Relaxed structures from a DFT study of Mg on Nb's site in Nb2O5 (C2/c)

They can include metastable forms and reference structures, such as a clean host or a free molecule. Learned potentials proposed many of the starting structures, and made any amorphous part.

A periodic cell (MgNb19O50, charge -3), relaxed in r2SCAN:
70
Lattice="6.3972 -7.3394 0.0298 -7.8231 -2.4465 5.3619 -4.9713 -7.3394 -5.4214" pbc="T T T"
Nb -0.57 -13.554 -4.073
O -5.338 -6.953 -4.06
Nb -3.541 -11.119 -4.033
Mg -3.503 -6.16 -3.95
O -1.72 -15.056 -3.4
O -1.743 -10.146 -3.419
O 2.113 -11.91 -2.887
O -4.272 -9.513 -2.898
O -0.671 -12.526 -2.516
O -7.084 -10.058 -2.55
O -0.702 -7.606 -2.51
O -3.226 -11.863 -2.046
O 3.157 -9.401 -2.006
O -3.221 -6.977 -1.985
O -6.051 -12.632 -1.403
Nb -1.484 -11.066 -1.389
Nb 2.087 -10.969 -1.388
O 0.312 -10.246 -1.379
Nb -7.808 -8.503 -1.394
Nb -4.224 -8.508 -1.389
O -6.026 -7.788 -1.354
Nb -1.467 -6.058 -1.371
Nb -4.358 -13.606 -1.255
Nb 2.132 -6.055 -1.328
O 0.353 -5.352 -1.346
O -8.819 -11.89 -0.765
O -2.397 -14.293 -0.697
O -2.45 -9.422 -0.7
O 3.955 -6.971 -0.677
O -2.462 -4.516 -0.703
O -4.97 -14.988 -0.295
O -4.967 -10.039 -0.194
O 1.44 -7.642 -0.214
O -4.981 -5.153 -0.195
O 1.427 -2.731 -0.139
O -7.805 -14.404 0.142
O -7.784 -9.487 0.136
O -1.413 -11.94 0.202
O -1.421 -7.046 0.171
O -1.431 -2.167 0.166
O -10.281 -10.202 0.583
O -3.951 -12.585 0.676
O -3.951 -7.674 0.695
O 2.427 -5.269 0.667
O -3.944 -2.792 0.702
O -6.779 -11.749 1.264
Nb -5.02 -11.055 1.321
Nb -8.632 -11.005 1.301
Nb -2.143 -8.621 1.312
O -6.758 -6.878 1.334
Nb -8.574 -6.187 1.323
Nb -4.993 -6.128 1.349
O -0.383 -4.43 1.311
Nb -2.171 -3.701 1.338
O -0.35 -9.315 1.351
Nb 1.439 -8.558 1.372
O -3.164 -10.137 1.992
O -9.514 -7.681 1.993
O -3.155 -5.255 1.991
O -5.684 -9.506 2.495
O 0.739 -7.035 2.466
O -5.657 -4.633 2.554
O -2.127 -7.605 2.841
O -8.531 -5.157 2.845
O -4.65 -6.989 3.367
O -4.648 -2.085 3.374
Nb -2.869 -10.975 4.021
O -1.086 -10.235 4.011
Nb -2.828 -6.066 4.033
Nb -5.7 -3.585 4.109

A periodic cell (MgNb19O50, charge -1), relaxed in r2SCAN:
70
Lattice="6.3972 -7.3394 0.0298 -7.8231 -2.4465 5.3619 -4.9713 -7.3394 -5.4214" pbc="T T T"
Nb -0.609 -13.544 -4.079
Nb -3.528 -11.082 -4.063
O -5.387 -6.974 -4.058
Mg -3.559 -6.338 -4.039
O -1.743 -15.061 -3.394
O -1.727 -10.138 -3.401
O 2.834 -11.874 -2.931
O -4.263 -9.527 -2.893
O -0.747 -7.487 -2.619
O -0.649 -12.549 -2.503
O -7.104 -10.047 -2.543
O -3.177 -11.88 -2.026
O 3.155 -9.367 -1.972
O -3.224 -7.009 -1.97
Nb -1.513 -11.047 -1.463
O 0.433 -10.387 -1.526
O -6.074 -12.637 -1.406
Nb -7.808 -8.484 -1.403
Nb -4.247 -8.53 -1.374
O -6.031 -7.779 -1.351
O 0.3 -5.355 -1.393
Nb -1.496 -6.126 -1.294
Nb 2.088 -6.037 -1.328
Nb -4.4 -13.61 -1.202
Nb 2.195 -10.892 -1.199
O -8.833 -11.898 -0.779
O -2.406 -9.429 -0.711
O 3.929 -6.965 -0.675
O -2.441 -14.318 -0.638
O -2.426 -4.552 -0.605
O -5.023 -15.008 -0.291
O -4.96 -5.221 -0.257
O -4.959 -10.045 -0.188
O 1.412 -7.637 -0.217
O 1.417 -2.748 -0.177
O -7.769 -9.502 0.111
O -7.819 -14.394 0.161
O -1.384 -11.871 0.232
O -1.383 -7.078 0.231
O -1.44 -2.184 0.192
O -10.283 -10.23 0.538
O -3.953 -12.546 0.635
O -3.959 -2.815 0.612
O -3.942 -7.706 0.703
O 2.414 -5.264 0.663
Nb -8.616 -10.992 1.241
O -6.779 -11.771 1.273
Nb -5.045 -11.027 1.349
O -0.342 -9.347 1.348
Nb -2.148 -8.667 1.346
O -6.819 -6.885 1.321
Nb -4.999 -6.163 1.319
Nb -8.521 -5.978 1.252
Nb 1.394 -8.481 1.407
O -0.353 -4.455 1.364
Nb -2.115 -3.739 1.376
O -3.166 -10.162 2.017
O -3.183 -5.264 1.981
O -9.97 -7.41 2.158
O -5.703 -9.492 2.49
O 0.709 -7.018 2.474
O -5.673 -4.649 2.49
O -2.134 -7.632 2.858
O -8.535 -5.135 2.86
O -4.652 -2.092 3.341
O -4.674 -6.993 3.356
O -1.071 -10.239 4.021
Nb -2.849 -6.094 4.025
Nb -5.683 -3.604 4.039
Nb -2.858 -10.941 4.078

A periodic cell (MgNb47O120, charge -3), relaxed in r2SCAN:
168
Lattice="-12.7944 0 -0.0595 -3.5454 7.3394 -10.813 -3.5454 -7.3394 -10.813" pbc="T T T"
O -7.486 0.393 -20.248
O -10.273 -0.382 -19.611
O -12.808 0.261 -19.104
O -15.631 -0.299 -18.75
O -11.769 -2.099 -18.258
O -18.158 0.342 -18.241
Nb -9.968 -1.158 -17.61
Nb -6.383 -1.165 -17.598
O -8.181 -0.461 -17.566
Nb -12.805 1.248 -17.563
Nb -16.383 1.262 -17.632
O -14.584 1.975 -17.574
O -17.381 -2.097 -16.968
O -10.977 0.363 -16.925
O -17.384 2.811 -16.949
O -7.099 -2.732 -16.419
O -13.48 -0.289 -16.384
O -7.107 2.155 -16.403
O -9.969 -2.181 -16.082
O -16.37 0.274 -16.077
O -9.951 2.713 -16.031
O -12.475 -2.843 -15.572
O -6.095 -0.379 -15.523
O -12.479 2.096 -15.53
O -8.87 -4.455 -14.91
Nb -10.651 -3.717 -14.906
Nb -7.09 -3.709 -14.885
O -15.297 -2.008 -14.933
Nb -17.07 -1.262 -14.929
Nb -13.496 -1.329 -14.856
O -8.894 0.452 -14.881
Nb -10.694 1.18 -14.871
Nb -7.114 1.165 -14.872
O -15.294 2.9 -14.889
Nb -17.086 3.622 -14.909
Nb -13.52 3.657 -14.86
O -11.695 -0.365 -14.255
O -5.296 -2.813 -14.215
O -5.299 2.069 -14.203
O -11.667 4.503 -14.228
O -14.168 -4.611 -13.802
O -7.826 -2.186 -13.72
O -14.234 0.259 -13.729
O -7.812 2.723 -13.708
O -14.168 5.156 -13.683
O -17.053 -5.168 -13.399
O -10.632 -2.755 -13.366
O -17.07 -0.29 -13.384
O -17.066 4.6 -13.367
O -10.654 2.145 -13.327
O -13.159 -2.085 -12.887
O -6.783 -4.54 -12.843
O -6.807 0.349 -12.826
O -13.177 2.781 -12.842
O -6.79 5.255 -12.819
Nb -11.366 -6.073 -12.204
Nb -7.804 -6.065 -12.166
O -9.582 -5.34 -12.216
Nb -4.985 -3.612 -12.16
O -16.015 -2.873 -12.231
Nb -11.481 -1.263 -12.188
Nb -7.88 -1.191 -12.183
O -9.635 -0.494 -12.227
Nb -14.213 1.246 -12.202
Nb -5.002 1.243 -12.163
O -16.008 1.965 -12.206
Nb -11.378 3.698 -12.176
Nb -7.808 3.71 -12.171
O -9.588 4.426 -12.181
Nb -4.984 6.153 -12.158
Nb -14.324 -3.857 -12.086
Nb -14.204 6.22 -12.138
O -12.378 5.223 -11.564
O -12.353 -4.529 -11.538
O -6.016 -2.089 -11.508
O -12.415 0.353 -11.524
O -6.011 2.795 -11.512
O -14.929 -5.244 -11.139
O -14.939 4.585 -11.061
O -8.538 -2.726 -11.006
O -14.928 -0.292 -11.031
O -8.533 2.15 -11.024
O -8.526 7.061 -11.021
O -11.334 -7.051 -10.669
O -4.987 -4.616 -10.636
O -11.367 -2.172 -10.631
O -4.987 0.265 -10.626
O -11.37 2.711 -10.637
O -4.978 5.154 -10.632
O -7.541 -5.256 -10.165
O -13.9 -2.832 -10.173
O -13.902 2.07 -10.155
O -13.836 6.896 -10.228
O -7.513 -0.373 -10.145
O -7.507 4.521 -10.134
Nb -5.576 -6.219 -9.482
O -10.311 -4.456 -9.48
Nb -12.117 -3.774 -9.475
Nb -8.521 -3.757 -9.485
O -3.92 -2.002 -9.466
Nb -14.918 -1.299 -9.508
Nb -5.712 -1.297 -9.479
O -10.308 0.439 -9.485
Nb -12.097 1.162 -9.5
Nb -8.527 1.167 -9.486
O -3.922 2.892 -9.463
Nb -14.928 3.622 -9.522
Nb -5.708 3.625 -9.464
O -10.32 5.372 -9.526
Nb -12.167 6.115 -9.508
Nb -8.553 6.079 -9.481
Mg -14.881 -6.188 -9.397
O -13.069 -5.268 -8.806
O -6.732 -2.819 -8.818
O -13.12 -0.377 -8.848
O -6.722 2.07 -8.826
O -13.116 4.506 -8.841
O -2.865 -4.59 -8.317
O -9.25 -2.177 -8.312
O -2.849 0.265 -8.3
O -9.242 2.725 -8.346
O -2.844 5.156 -8.303
O -12.096 -2.736 -7.957
O -5.702 -0.293 -7.952
O -12.094 2.145 -7.96
O -5.694 -5.176 -7.92
O -5.688 4.597 -7.929
O -14.611 -2.083 -7.479
O -14.615 2.792 -7.468
O -8.247 -4.549 -7.434
O -8.215 0.354 -7.449
Nb -6.384 -3.694 -6.789
Nb -2.844 -3.672 -6.809
O -4.636 -2.904 -6.754
Nb -12.798 -1.211 -6.803
Nb -9.216 -1.209 -6.779
O -11.019 -0.481 -6.788
Nb -6.408 1.246 -6.781
Nb -2.833 1.244 -6.763
O -4.621 1.972 -6.779
Nb -12.813 3.709 -6.815
Nb -9.237 3.697 -6.799
O -11.021 4.422 -6.803
O -13.829 0.347 -6.153
O -7.44 -2.111 -6.125
O -7.428 2.791 -6.146
O -9.947 2.135 -5.676
O -9.972 -2.724 -5.601
O -3.558 -0.286 -5.598
O -12.803 -2.178 -5.255
O -6.391 0.262 -5.25
O -12.803 2.715 -5.282
O -2.53 -2.803 -4.669
O -8.915 -0.363 -4.732
O -2.527 2.075 -4.72
O -5.341 -1.994 -4.066
Nb -7.145 -1.282 -4.084
Nb -3.563 -1.274 -4.06
O -11.735 0.447 -4.109
Nb -13.521 1.172 -4.109
Nb -9.96 1.216 -4.093
O -8.114 2.068 -3.451
O -1.743 -0.367 -3.385
O -4.252 0.268 -2.886
O -7.106 -0.295 -2.55
O -9.62 0.367 -2.06
O -12.455 -0.459 -1.433
O -2.453 0.357 -0.684

A periodic cell (MgNb47O120, charge -1), relaxed in r2SCAN:
168
Lattice="-12.7944 0 -0.0595 -3.5454 7.3394 -10.813 -3.5454 -7.3394 -10.813" pbc="T T T"
O -7.53 0.395 -20.244
O -10.302 -0.387 -19.627
O -12.821 0.268 -19.122
O -15.678 -0.163 -18.865
O -11.781 -2.095 -18.273
O -18.163 0.328 -18.228
Nb -9.983 -1.161 -17.617
Nb -6.403 -1.184 -17.597
O -8.192 -0.469 -17.571
Nb -16.407 1.205 -17.564
Nb -12.841 1.24 -17.58
O -14.622 1.974 -17.63
O -17.382 -2.086 -16.963
O -10.988 0.368 -16.94
O -17.33 2.805 -16.875
O -7.064 2.126 -16.492
O -7.105 -2.734 -16.418
O -13.497 -0.271 -16.394
O -9.979 -2.175 -16.084
O -9.93 2.736 -16.063
O -16.328 0.26 -16.026
O -12.488 -2.825 -15.581
O -12.461 2.103 -15.561
O -6.084 -0.375 -15.519
O -8.895 -4.459 -14.919
Nb -10.673 -3.701 -14.913
Nb -7.123 -3.72 -14.886
O -15.309 -2.019 -14.933
Nb -17.101 -1.301 -14.903
Nb -13.528 -1.328 -14.865
O -8.885 0.472 -14.92
Nb -10.684 1.188 -14.908
Nb -7.102 1.186 -14.914
O -15.248 2.886 -14.871
Nb -17.007 3.605 -14.907
Nb -13.469 3.679 -14.891
O -11.691 -0.358 -14.251
O -11.657 4.519 -14.257
O -5.318 -2.832 -14.21
O -5.296 2.091 -14.223
O -14.178 -4.613 -13.801
O -7.805 2.739 -13.764
O -7.838 -2.183 -13.727
O -14.233 0.272 -13.742
O -14.169 5.165 -13.726
O -17.071 -5.169 -13.387
O -10.649 -2.751 -13.362
O -17.087 -0.299 -13.38
O -10.649 2.158 -13.367
O -17.071 4.63 -13.395
O -13.16 -2.071 -12.905
O -6.82 0.36 -12.855
O -13.164 2.799 -12.864
O -6.789 5.255 -12.868
O -6.808 -4.541 -12.847
Nb -11.492 -1.189 -12.274
O -9.647 -0.482 -12.25
Nb -11.395 -6.055 -12.217
Nb -7.838 -6.057 -12.173
O -9.605 -5.323 -12.229
Nb -5.005 -3.618 -12.153
O -16.041 -2.867 -12.249
Nb -7.875 -1.176 -12.201
Nb -5.014 1.248 -12.179
Nb -14.23 1.29 -12.234
O -16.025 1.992 -12.242
Nb -11.364 3.705 -12.196
Nb -7.803 3.707 -12.21
O -9.578 4.439 -12.214
Nb -14.212 6.211 -12.18
Nb -4.988 6.164 -12.179
Nb -14.355 -3.851 -12.089
O -12.426 0.368 -11.554
O -12.373 5.232 -11.581
O -12.391 -4.528 -11.495
O -6.045 -2.087 -11.525
O -6.019 2.804 -11.534
O -14.967 -5.231 -11.137
O -14.959 -0.24 -11.054
O -8.537 2.154 -11.063
O -14.939 4.588 -11.089
O -8.577 -2.719 -11.014
O -8.543 7.062 -11.042
O -11.335 -7.051 -10.703
O -11.361 2.722 -10.659
O -4.99 5.165 -10.655
O -5.005 -4.607 -10.621
O -11.37 -2.092 -10.621
O -5.001 0.274 -10.641
O -13.837 6.891 -10.273
O -7.577 -5.252 -10.184
O -13.92 -2.755 -10.223
O -7.524 -0.367 -10.162
O -13.899 2.092 -10.178
O -7.516 4.527 -10.164
Nb -12.079 -3.542 -9.568
Nb -12.164 6.104 -9.55
Mg -14.941 -6.342 -9.492
Nb -5.628 -6.228 -9.506
O -10.388 -4.44 -9.483
Nb -8.553 -3.744 -9.503
O -3.921 -1.988 -9.485
Nb -5.725 -1.286 -9.494
Nb -14.945 -1.227 -9.531
O -10.316 0.457 -9.503
Nb -12.102 1.189 -9.508
Nb -8.536 1.187 -9.515
O -3.923 2.905 -9.483
Nb -14.936 3.637 -9.542
Nb -5.713 3.635 -9.484
O -10.332 5.372 -9.528
Nb -8.555 6.073 -9.503
O -6.751 -2.823 -8.856
O -13.124 -0.35 -8.849
O -6.727 2.078 -8.848
O -13.12 4.534 -8.845
O -13.527 -4.969 -8.665
O -14.915 -4.556 -8.412
O -9.249 2.734 -8.366
O -9.263 -2.175 -8.328
O -2.859 0.3 -8.308
O -2.852 5.169 -8.322
O -12.101 -2.678 -7.964
O -5.705 -0.294 -7.961
O -12.093 2.166 -7.968
O -5.695 -5.195 -7.948
O -5.7 4.604 -7.947
O -14.617 -2.024 -7.452
O -8.213 0.365 -7.472
O -14.617 2.815 -7.48
O -8.233 -4.549 -7.443
O -4.54 -3.032 -6.928
Nb -6.416 -3.71 -6.831
Nb -9.201 -1.192 -6.801
Nb -12.782 -1.143 -6.782
O -11 -0.449 -6.791
Nb -6.418 1.266 -6.805
Nb -2.844 1.288 -6.77
O -4.629 1.996 -6.791
Nb -12.813 3.725 -6.817
Nb -9.248 3.703 -6.817
O -11.03 4.45 -6.814
Nb -2.75 -3.557 -6.655
O -7.41 -2.106 -6.169
O -13.832 0.381 -6.159
O -7.441 2.8 -6.158
O -9.96 2.149 -5.685
O -9.955 -2.721 -5.637
O -3.559 -0.282 -5.621
O -12.799 -2.163 -5.263
O -6.391 0.279 -5.273
O -12.811 2.733 -5.279
O -2.53 -2.816 -4.792
O -8.908 -0.358 -4.755
O -2.543 2.078 -4.728
O -5.328 -1.99 -4.131
Nb -7.136 -1.249 -4.105
Nb -3.583 -1.211 -4.055
O -11.744 0.452 -4.123
Nb -13.522 1.196 -4.112
Nb -9.968 1.225 -4.108
O -8.13 2.079 -3.459
O -1.75 -0.359 -3.412
O -4.285 0.283 -2.924
O -7.094 -0.278 -2.57
O -9.62 0.369 -2.081
O -12.457 -0.447 -1.439
O -2.479 0.363 -0.715

A periodic cell (MgNb19O50, charge -1), relaxed in r2SCAN:
70
Lattice="6.3972 -7.3394 0.0298 -7.8231 -2.4465 5.3619 -4.9713 -7.3394 -5.4214" pbc="T T T"
Nb -0.754 -13.412 -4.038
Nb -3.584 -11.047 -4.014
Mg -3.228 -6.201 -4.019
O -1.629 -15.061 -3.467
O 1.246 -13.467 -3.451
O -1.745 -10.139 -3.405
O 1.82 -12.198 -2.961
O -4.282 -9.447 -2.942
O -7.12 -10.065 -2.605
O -0.88 -12.522 -2.476
O -0.671 -7.601 -2.531
O 3.126 -9.552 -2.055
O -3.277 -11.805 -2.01
O -3.155 -6.995 -1.986
O -6.033 -12.65 -1.416
O 0.317 -10.301 -1.415
Nb -7.803 -8.529 -1.398
Nb -4.231 -8.453 -1.393
O -6.03 -7.78 -1.393
Nb -4.349 -13.622 -1.254
Nb -1.586 -11.002 -1.332
Nb 2.04 -11.007 -1.341
Nb -1.403 -6.075 -1.345
Nb 2.174 -6.094 -1.349
O 0.406 -5.364 -1.32
O -8.82 -11.89 -0.783
O -2.382 -14.307 -0.705
O -2.466 -9.382 -0.689
O 3.991 -6.98 -0.662
O -2.473 -4.558 -0.738
O -4.95 -15.024 -0.318
O -4.961 -10.041 -0.232
O 1.467 -7.649 -0.212
O -5 -5.221 -0.23
O 1.43 -2.755 -0.159
O -7.815 -14.395 0.129
O -7.767 -9.506 0.123
O -1.413 -11.902 0.231
O -1.396 -7.055 0.202
O -1.466 -2.16 0.16
O -10.249 -10.245 0.556
O -4.01 -2.868 0.562
O -3.945 -12.609 0.653
O -3.946 -7.692 0.692
O 2.471 -5.251 0.728
O -6.755 -11.793 1.245
Nb -5.002 -11.059 1.269
Nb -8.584 -11.047 1.304
O -0.351 -9.326 1.327
Nb -2.156 -8.602 1.335
O -6.748 -6.908 1.329
Nb -8.539 -6.177 1.315
O -0.391 -4.435 1.301
Nb -2.178 -3.723 1.29
Nb 1.412 -8.571 1.365
Nb -4.993 -6.146 1.358
O -3.173 -10.156 1.994
O -9.489 -7.648 2.024
O -3.162 -5.267 1.975
O 0.808 -7.04 2.446
O -5.67 -9.547 2.488
O -5.666 -4.64 2.537
O -8.501 -5.151 2.84
O -2.104 -7.62 2.865
O -4.639 -2.092 3.323
O -4.634 -7.008 3.358
Nb -2.864 -10.992 3.992
Nb -2.821 -6.053 4.017
O -1.096 -10.253 4.113
Nb -5.68 -3.597 4.089

A periodic cell (MgNb19O50, charge -1), relaxed in HSE06:
70
Lattice="6.3972 -7.3394 0.0298 -7.8231 -2.4465 5.3619 -4.9713 -7.3394 -5.4214" pbc="T T T"
Nb -0.65 -13.537 -4.094
Nb -3.517 -11.064 -4.053
O -5.435 -6.89 -4.055
Mg -3.56 -6.349 -4.019
O -1.752 -15.043 -3.38
O -1.71 -10.103 -3.398
O 2.87 -11.893 -2.881
O -4.23 -9.526 -2.828
O -0.794 -7.473 -2.684
O -0.696 -12.512 -2.58
O -7.142 -10.036 -2.619
O -3.148 -11.852 -2.039
O 3.164 -9.394 -1.975
O -3.23 -7.047 -1.941
Nb -1.531 -11.047 -1.493
O 0.48 -10.475 -1.508
O -6.091 -12.741 -1.392
Nb -7.818 -8.495 -1.42
O -6.036 -7.88 -1.364
O 0.304 -5.457 -1.391
Nb -4.234 -8.543 -1.348
Nb -1.509 -6.131 -1.315
Nb 2.097 -6.051 -1.318
Nb -4.397 -13.631 -1.176
Nb 2.221 -10.886 -1.181
O -8.825 -11.929 -0.768
O -2.406 -9.456 -0.706
O 3.934 -6.998 -0.666
O -2.429 -14.348 -0.63
O -2.411 -4.579 -0.59
O -4.983 -14.99 -0.272
O -4.922 -5.207 -0.179
O -4.935 -10.03 -0.116
O 1.442 -7.61 -0.131
O 1.448 -2.732 -0.111
O -7.809 -9.519 0.038
O -7.859 -14.423 0.086
O -1.461 -2.193 0.119
O -1.415 -11.886 0.159
O -1.427 -7.088 0.162
O -10.263 -10.241 0.516
O -3.961 -12.532 0.622
O -3.956 -2.798 0.588
O -3.953 -7.683 0.705
O 2.382 -5.226 0.653
Nb -8.628 -10.983 1.226
Nb -8.518 -5.95 1.215
O -6.764 -11.664 1.279
Nb -2.163 -8.649 1.335
O -6.807 -6.777 1.315
Nb -4.975 -6.152 1.336
Nb -5.027 -11.021 1.363
O -0.354 -9.249 1.353
Nb 1.397 -8.471 1.436
O -0.351 -4.358 1.378
Nb -2.123 -3.734 1.353
O -3.154 -10.127 2.023
O -3.169 -5.238 1.991
O -9.979 -7.391 2.186
O 0.745 -7.048 2.54
O -5.671 -9.519 2.561
O -5.634 -4.668 2.555
O -2.168 -7.622 2.8
O -8.562 -5.105 2.775
O -4.666 -2.124 3.338
O -4.69 -7.027 3.354
O -1.063 -10.339 4.042
Nb -2.873 -6.103 4.012
Nb -5.663 -3.621 4.045
Nb -2.867 -10.944 4.06

A periodic cell (MgNb19O50, charge -3), relaxed in HSE06:
70
Lattice="6.3972 -7.3394 0.0298 -7.8231 -2.4465 5.3619 -4.9713 -7.3394 -5.4214" pbc="T T T"
Nb -0.615 -13.541 -4.084
O -5.389 -6.855 -4.06
Nb -3.535 -11.098 -4.023
Mg -3.492 -6.16 -3.947
O -1.723 -15.044 -3.389
O -1.737 -10.116 -3.42
O 2.145 -11.917 -2.798
O -4.238 -9.511 -2.83
O -0.717 -12.5 -2.584
O -7.117 -10.051 -2.615
O -0.743 -7.595 -2.586
O -3.209 -11.856 -2.068
O 3.159 -9.424 -2.009
O -3.221 -7.011 -1.977
O -6.073 -12.733 -1.4
Nb -1.499 -11.063 -1.413
Nb 2.101 -10.967 -1.356
O 0.321 -10.339 -1.372
Nb -7.814 -8.513 -1.408
Nb -4.21 -8.516 -1.363
O -6.025 -7.887 -1.362
Nb -1.478 -6.073 -1.385
O 0.351 -5.457 -1.351
Nb 2.138 -6.069 -1.315
Nb -4.346 -13.608 -1.24
O -8.81 -11.924 -0.758
O -2.384 -14.328 -0.686
O -2.45 -9.438 -0.692
O 3.955 -7.002 -0.673
O -2.449 -4.551 -0.698
O -4.92 -14.946 -0.27
O -4.932 -10.029 -0.121
O 1.47 -7.624 -0.136
O -4.948 -5.136 -0.124
O 1.458 -2.717 -0.08
O -7.846 -14.425 0.071
O -1.452 -11.95 0.124
O -7.812 -9.507 0.064
O -1.454 -7.059 0.106
O -1.467 -2.179 0.098
O -10.25 -10.217 0.555
O -3.957 -12.566 0.673
O -3.955 -7.647 0.696
O 2.39 -5.228 0.651
O -3.943 -2.764 0.711
O -6.758 -11.658 1.275
Nb -8.635 -11.01 1.278
Nb -5.002 -11.048 1.339
Nb -2.154 -8.609 1.301
O -6.753 -6.773 1.331
Nb -8.578 -6.167 1.308
O -0.383 -4.327 1.321
Nb -2.181 -3.695 1.324
O -0.357 -9.217 1.351
Nb 1.448 -8.55 1.394
Nb -4.98 -6.122 1.363
O -3.149 -10.105 1.999
O -9.477 -7.639 2.001
O -3.152 -5.226 1.993
O 0.773 -7.068 2.535
O -5.65 -9.524 2.564
O -5.623 -4.653 2.611
O -2.163 -7.595 2.778
O -8.566 -5.133 2.778
O -4.666 -7.021 3.362
O -4.654 -2.119 3.375
Nb -2.881 -10.98 4.006
O -1.078 -10.341 4.028
Nb -2.849 -6.079 4.015
Nb -5.681 -3.608 4.109

A periodic cell (MgNb19O50, charge -2, net moment 1 μB), relaxed in HSE06:
70
Lattice="6.3972 -7.3394 0.0298 -7.8231 -2.4465 5.3619 -4.9713 -7.3394 -5.4214" pbc="T T T"
Nb -0.631 -13.545 -4.071
Nb -3.522 -11.048 -4.073
O -5.401 -6.843 -4.048
Mg -3.489 -6.199 -3.892
O -1.741 -15.04 -3.38
O -1.75 -10.12 -3.412
O 2.143 -11.919 -2.808
O -4.234 -9.512 -2.83
O -0.75 -12.482 -2.574
O -7.133 -10.055 -2.6
O -0.747 -7.599 -2.585
O -3.245 -11.868 -2.041
O 3.168 -9.428 -2.003
O -3.224 -7.022 -1.956
Nb -4.228 -13.416 -1.393
Nb -1.41 -11.009 -1.399
Nb 2.152 -10.988 -1.358
Nb -7.811 -8.528 -1.418
Nb -4.213 -8.525 -1.352
O -6.042 -7.881 -1.364
Nb -1.462 -6.083 -1.378
O -6.027 -12.837 -1.346
O 0.356 -10.313 -1.341
Nb 2.139 -6.077 -1.308
O 0.356 -5.453 -1.341
O -8.807 -11.931 -0.764
O -2.509 -14.369 -0.692
O -2.447 -9.448 -0.697
O 3.953 -6.999 -0.657
O -2.443 -4.549 -0.689
O -4.864 -14.97 -0.251
O -4.94 -10.035 -0.125
O 1.471 -7.62 -0.131
O -4.941 -5.142 -0.131
O 1.441 -2.714 -0.127
O -7.847 -14.43 0.088
O -1.459 -11.97 0.09
O -7.819 -9.507 0.062
O -1.453 -7.062 0.114
O -1.466 -2.179 0.106
O -10.252 -10.223 0.543
O -3.952 -12.55 0.677
O -3.958 -7.654 0.703
O 2.388 -5.209 0.663
O -3.941 -2.767 0.711
O -6.766 -11.656 1.276
Nb -8.633 -11.006 1.272
Nb -5.004 -11.05 1.342
Nb -2.163 -8.604 1.315
O -6.768 -6.764 1.307
Nb -8.608 -6.163 1.319
Nb -2.164 -3.71 1.33
O -0.354 -9.214 1.351
Nb 1.452 -8.588 1.373
Nb -4.992 -6.124 1.358
O -0.369 -4.324 1.353
O -3.152 -10.104 2.002
O -9.483 -7.645 2.018
O -3.134 -5.228 1.994
O 0.756 -7.023 2.515
O -5.652 -9.524 2.571
O -5.616 -4.646 2.597
O -2.163 -7.605 2.795
O -8.564 -5.134 2.784
O -4.656 -7.015 3.371
O -4.672 -2.101 3.352
Nb -2.882 -10.976 4.017
O -1.079 -10.334 4.023
Nb -2.877 -6.109 4.028
Nb -5.683 -3.58 4.082

A periodic cell (MgNb19O50, charge -1), relaxed in DD-RSH-CAM:
70
Lattice="6.3972 -7.3394 0.0298 -7.8231 -2.4465 5.3619 -4.9713 -7.3394 -5.4214" pbc="T T T"
Nb -0.652 -13.536 -4.105
Nb -3.52 -11.055 -4.054
O -5.44 -6.864 -4.043
Mg -3.562 -6.35 -3.99
O -1.753 -15.029 -3.368
O -1.703 -10.085 -3.396
O 2.888 -11.906 -2.868
O -4.215 -9.527 -2.817
O -0.813 -7.456 -2.71
O -0.712 -12.493 -2.611
O -7.162 -10.026 -2.647
O -3.138 -11.835 -2.055
O 3.172 -9.406 -1.99
O -3.237 -7.061 -1.927
Nb -1.536 -11.047 -1.522
O 0.504 -10.502 -1.511
O -6.096 -12.788 -1.377
Nb -7.813 -8.5 -1.432
O -6.037 -7.914 -1.363
O 0.309 -5.496 -1.389
Nb -4.228 -8.558 -1.338
Nb -1.517 -6.135 -1.326
Nb 2.098 -6.062 -1.306
Nb 2.23 -10.887 -1.174
Nb -4.408 -13.658 -1.137
O -8.826 -11.94 -0.76
O -2.409 -9.467 -0.706
O 3.939 -7.015 -0.654
O -2.428 -14.361 -0.621
O -2.406 -4.591 -0.579
O -4.985 -15.013 -0.252
O -4.903 -5.201 -0.156
O -4.921 -10.024 -0.094
O 1.458 -7.595 -0.097
O 1.457 -2.72 -0.098
O -7.818 -9.53 0.012
O -7.879 -14.439 0.062
O -1.425 -11.891 0.13
O -1.444 -7.097 0.14
O -1.47 -2.206 0.091
O -10.26 -10.234 0.507
O -3.968 -12.535 0.606
O 2.375 -5.207 0.648
O -3.954 -2.789 0.574
O -3.955 -7.674 0.702
Nb -8.632 -10.968 1.214
Nb -8.506 -5.93 1.19
O -6.759 -11.626 1.281
Nb -2.171 -8.635 1.327
O -6.797 -6.74 1.312
Nb -4.965 -6.142 1.346
Nb -2.127 -3.729 1.342
Nb -5.024 -11.014 1.373
O -0.359 -9.21 1.354
O -0.353 -4.322 1.382
Nb 1.392 -8.454 1.458
O -3.152 -10.112 2.025
O -3.163 -5.229 2.001
O -9.975 -7.397 2.213
O -5.659 -9.534 2.587
O 0.758 -7.05 2.573
O -5.619 -4.674 2.575
O -8.572 -5.09 2.74
O -2.181 -7.612 2.782
O -4.672 -2.131 3.327
O -4.694 -7.043 3.355
Nb -2.869 -10.956 4.047
O -1.063 -10.373 4.042
Nb -2.887 -6.11 4.007
Nb -5.663 -3.622 4.049
